Relaxed structures: ScNi2

One point defect at a time was put into ScNi2: Ni-on-Sc antisite; Sc-on-Ni antisite; N interstitial. The perfect cell has 24 atoms. Its lattice was held, and the atoms relaxed.

A neutral Ni-on-Sc antisite in ScNi2 (Fd-3m), 24-atom cell, relaxed in PBEsol:
{"group": "P-43m", "cell": {"a": 6.811}, "sites": [["Ni", "1a", 0, 0, 0], ["Ni", "4e", 0.3761, 0.3761, 0.3761], ["Ni", "12i", 0.1266, 0.1266, 0.3755], ["Sc", "3c", 0, 0.5, 0.5], ["Sc", "4e", 0.2289, 0.2289, 0.7711]]}

A neutral Sc-on-Ni antisite in ScNi2 (Fd-3m), 24-atom cell, relaxed in PBEsol:
{"group": "R-3m", "cell": {"a": 9.633, "c": 11.798}, "sites": [["Ni", "9d", 0, 0.5, 0.5], ["Ni", "18f", 0, 0.2492, 0], ["Ni", "18h", 0.0855, 0.1711, 0.668], ["Sc", "3b", 0, 0, 0.5], ["Sc", "6c", 0, 0, 0.1214], ["Sc", "18h", 0.0157, 0.5079, 0.8756]]}

A neutral N interstitial in ScNi2 (Fd-3m), 24-atom cell, relaxed in PBEsol:
25
Lattice="4.8164 4.8164 0 4.8164 -4.8164 0 0 0 -6.8114" pbc="T T T"
Sc 4.865 4.665 -6.67
Ni 3.635 -2.346 -5.951
Ni 6.094 -2.346 -5.951
Ni 3.653 2.446 -5.959
Ni 6.076 2.446 -5.959
Sc 2.501 0.117 -5.127
Sc 7.228 0.117 -5.127
Ni 4.865 -1.09 -4.381
Ni 4.865 -3.596 -4.322
Ni 4.865 1.316 -4.304
Ni 4.865 3.657 -4.245
Sc 2.623 -2.293 -3.335
Sc 7.107 -2.293 -3.335
Ni 1.252 0.036 -2.583
Ni 8.477 0.036 -2.583
Ni 3.604 0.173 -2.602
Ni 6.126 0.173 -2.602
N 4.865 -1.157 -2.547
Sc 4.865 2.481 -1.781
Sc 4.865 -2.768 -1.417
Ni 2.395 -1.126 -0.83
Ni 7.334 -1.126 -0.83
Ni 2.481 1.266 -0.842
Ni 7.248 1.266 -0.842
Sc 4.865 -0.055 -0.167
